Magnetic moments of NaLiNi2O3 (P212121)

The starting structure is that of Na2Mn2O3 (P212121), with Mn replaced by Ni, and the Na on one of its sites replaced by Li.

VASP relaxed the atoms and the lattice in PBE+U, with PBE PAW potentials (Li_sv, O, Na_pv, Ni_pv), a 520 eV cutoff, Gaussian smearing of 0.05 eV, U = 6.2 eV on Ni d and 4×4×3 k-points along the computed cell's own vectors. r2SCAN was run once at that geometry, with no U, from the same starting spins. The spins are collinear and spin–orbit coupling is left out, so no moment has an orbital part. An atom's moment is the part within a sphere round it, so the atoms' moments needn't add up to the cell's. In a test, such moments on V to Ni lay typically 0.2 to 0.4 μB from measured ordered moments. In a test, a search of spin orders like the one below ended with antiparallel spins for three in four known antiferromagnets, and with parallel ones for seven in eight ferromagnets.

Computing times, on virtual CPUs of a shared Intel Xeon server
Method | k-points | Work | Runs | Total CPU time
PBE+U (VASP) | 4×4×3 | 1 cell of 28 atoms, relaxed | 8 | 21 h
r2SCAN (VASP) | 4×4×3 | 1 cell of 28 atoms, fixed geometry | 1 | 94 min
A total includes any relaxation, mostly from another method's geometry, and further runs for band edges, spin states, other properties or references, whose cells and meshes can differ.

The PBE+U formation energy is against the pure elements, each relaxed by the same method but with no U on Ni. It includes the fitted corrections of Wang et al. (2021) that the Materials Project uses: −0.687 eV for each O and −2.541 eV for each Ni. In a test on known compounds, such values lay typically 0.05 eV per atom from measured enthalpies, and over 0.18 in one case of ten. It doesn't show whether the crystal is stable against other compounds.

Net spin moment of the 28-atom cell: PBE+U gives 0.00 μB, r2SCAN gives 0.00 μB
Formation energy: PBE+U gives −1.373 eV/atom
Volume: PBE+U gives 11.54 Å³ per atom

In PBE+U the state given has antiparallel spins that cancel, and a gap at the computed k-points. Its spins started with sizes of 3 μB on Ni. The crystal was first relaxed from a start with parallel spins, and two other patterns of signs were then tried at that geometry. The lower lay 32 meV per atom of Ni below the first state, so it was relaxed in its turn and is the one given. The first had parallel spins, with a net moment of 16.00 μB for this cell. An order that wasn't tried may lie lower. The relaxation kept the symmetry of the atoms and their starting spins. Any distortions of under 0.02 Å were then averaged out.

The crystal is orthorhombic (P212121). Its 28-atom cell in fractional coordinates:
a, b, c = 6.075, 6.115, 8.7 Å; α, β, γ = 90°, 90°, 90°
Li 0.2289 0.2526 0.2238
Li 0.2711 0.7474 0.7238
Li 0.7289 0.2474 0.7762
Li 0.7711 0.7526 0.2762
O 0.9956 0.6732 0.8363
O 0.4956 0.8268 0.1637
O 0.5044 0.3268 0.3363
O 0.0044 0.1732 0.6637
O 0.5073 0.4944 0.7288
O 0.9927 0.5056 0.2288
O 0.0073 0.0056 0.2712
O 0.7425 0.7572 0.5056
O 0.2575 0.2572 0.9944
O 0.2425 0.7428 0.4944
O 0.4927 0.9944 0.7712
O 0.7575 0.2428 0.0056
Na 0.9883 0.4739 0.5085
Na 0.5117 0.5261 0.0085
Na 0.0117 0.9739 0.9915
Na 0.4883 0.0261 0.4915
Ni 0.4977 0.5378 0.4983
Ni 0.5023 0.0378 0.0017
Ni 0.0023 0.4622 0.9983
Ni 0.9977 0.9622 0.5017
Ni 0.222 0.7442 0.2654
Ni 0.722 0.7558 0.7346
Ni 0.278 0.2558 0.7654
Ni 0.778 0.2442 0.2346

Spin moments in μB, in the same order of atoms:
PBE+U: 0.00 0.00 0.00 0.00 0.02 −0.02 0.02 −0.02 0.01 0.01 −0.01 −0.04 0.04 0.04 −0.01 −0.04 0.00 0.00 0.00 0.00 1.74 −1.74 1.74 −1.74 1.75 −1.75 1.75 −1.75
r2SCAN: 0.00 0.00 0.00 0.00 0.03 −0.03 0.03 −0.03 0.03 0.03 −0.03 −0.08 0.08 0.08 −0.03 −0.08 0.00 0.00 0.00 0.00 1.56 −1.56 1.56 −1.56 1.57 −1.57 1.57 −1.57